Relaxed structures: H4NF

The amount of O in H4NF was varied, by putting it in place of one F atom in cells of 48 and 24 atoms. In each cell the atoms and the lattice relaxed.

H4NF (P63mc), relaxed in LDA:
{"group": "P6_3mc", "cell": {"a": 4.341, "c": 7.038}, "sites": [["F", "2b", "1/3", "2/3", 0.9979], ["H", "2b", "1/3", "2/3", 0.2241], ["H", "6c", 0.0676, 0.5338, 0.4245], ["N", "2b", "1/3", "2/3", 0.3746]]}

H4NF (P63mc), relaxed in r2SCAN+rVV10:
{"group": "P6_3mc", "cell": {"a": 4.419, "c": 7.124}, "sites": [["F", "2b", "1/3", "2/3", 0.9968], ["H", "2b", "1/3", "2/3", 0.2288], ["H", "6c", 0.0766, 0.5383, 0.4232], ["N", "2b", "1/3", "2/3", 0.3749]]}

O substituting for F in H4NF (P63mc), 12.5% O, spin-polarized, relaxed in LDA:
48
Lattice="-4.3568 -0.0462 -6.9757 4.3568 -0.0462 -6.9757 -4.3568 -7.5103 -0.0487" pbc="T T T"
N -4.357 -5.102 -11.369
N -2.201 -1.343 -11.334
H -3.488 -5.604 -11.033
H -1.329 -1.835 -10.994
F -2.15 -6.333 -10.566
F 0 -2.593 -10.521
H -6.537 -6.294 -8.956
H -2.177 -6.294 -8.956
H -4.357 -2.639 -8.859
H 0 -2.556 -8.928
N -6.539 -6.293 -7.899
N -2.175 -6.293 -7.899
N 0 -2.546 -7.87
N -4.357 -2.573 -7.802
H -6.534 -7.292 -7.554
H -2.179 -7.292 -7.554
H -1.303 -5.804 -7.553
H -5.678 -5.777 -7.525
H -3.036 -5.777 -7.525
H 0 -3.547 -7.52
H -3.483 -2.066 -7.475
H -0.867 -2.048 -7.522
H 0.867 -2.048 -7.522
H -4.357 -3.571 -7.338
F 0 -5.048 -7.032
F -2.179 -1.307 -7.005
F 2.179 -1.307 -7.005
O -4.357 -4.967 -6.946
H -4.357 -4.894 -5.56
H 0 -5.042 -5.454
H -2.152 -1.303 -5.418
H 2.152 -1.303 -5.418
N -4.357 -5.014 -4.452
N -2.156 -1.297 -4.359
H -0.869 -5.558 -4.057
H -5.229 -5.534 -4.143
H -3.484 -5.534 -4.143
H -4.357 -4.021 -4.067
H 0 -4.063 -4.025
H -3.028 -1.789 -4.019
H -1.298 -1.803 -3.997
H 1.298 -1.803 -3.997
H -2.152 -0.294 -4.016
H 2.152 -0.294 -4.016
F -2.207 -6.287 -3.59
F 0 -2.571 -3.475
H -3.054 -5.757 -0.577
H -0.874 -2.019 -0.499

O substituting for F in H4NF (P63mc), 12.5% O, spin-polarized, relaxed in r2SCAN+rVV10:
48
Lattice="-4.4453 -0.1187 -7.0746 4.4453 -0.1187 -7.0746 -4.4453 -7.6851 -0.1263" pbc="T T T"
N -4.445 -5.332 -11.56
N -2.266 -1.473 -11.487
H -3.589 -5.83 -11.24
H -1.398 -1.936 -11.146
F -2.163 -6.58 -10.824
F 0 -2.699 -10.68
H -6.767 -6.573 -9.157
H -2.123 -6.573 -9.157
H 0 -2.666 -9.028
H -4.445 -2.761 -8.946
N -6.751 -6.571 -8.118
N -2.14 -6.571 -8.118
N 0 -2.669 -7.987
N -4.445 -2.702 -7.904
H -6.751 -7.55 -7.772
H -2.14 -7.55 -7.772
H -5.87 -6.094 -7.789
H -3.021 -6.094 -7.789
H -1.313 -6.06 -7.751
H 0 -3.657 -7.654
H -5.303 -2.201 -7.582
H -3.587 -2.201 -7.582
H -0.852 -2.185 -7.639
H 0.852 -2.185 -7.639
H -4.445 -3.661 -7.503
O -4.445 -5.36 -7.268
F 0 -5.222 -7.169
F -2.233 -1.439 -7.1
F 2.233 -1.439 -7.1
H -4.445 -5.03 -5.606
H 0 -5.19 -5.528
H -2.178 -1.381 -5.453
H 2.178 -1.381 -5.453
N -4.445 -5.09 -4.564
N -2.18 -1.354 -4.412
H -5.296 -5.608 -4.254
H -3.595 -5.608 -4.254
H -0.856 -5.711 -4.166
H -4.445 -4.126 -4.168
H 0 -4.244 -4.11
H -1.345 -1.86 -4.051
H 1.345 -1.86 -4.051
H -3.047 -1.817 -4.071
H -2.162 -0.363 -4.094
H 2.162 -0.363 -4.094
F -2.282 -6.462 -3.75
F 0 -2.683 -3.515
H -3.133 -5.942 -0.676

O substituting for F in H4NF (P63mc), 25% O, spin-polarized, relaxed in LDA:
24
Lattice="4.295 0 0 -2.1475 3.7196 0 0 0 14.0715" pbc="T T T"
F 0 2.48 0.007
H 0 2.48 1.612
N 0 2.48 2.668
H -0.863 1.982 3.028
H 0.863 1.982 3.028
H 0 3.476 3.028
F 2.147 1.24 3.575
H 2.147 1.24 5.155
N 2.147 1.24 6.219
H 2.147 0.189 6.555
H 1.238 1.765 6.555
H 3.057 1.765 6.555
O 0 2.48 6.895
H 0 2.48 8.535
N 0 2.48 9.604
H -0.865 1.981 9.959
H 0.865 1.981 9.959
H 0 3.478 9.959
F 2.147 1.24 10.509
H 2.147 1.24 12.115
N 2.147 1.24 13.171
H 2.147 0.243 13.529
H 1.284 1.739 13.529
H 3.011 1.739 13.529
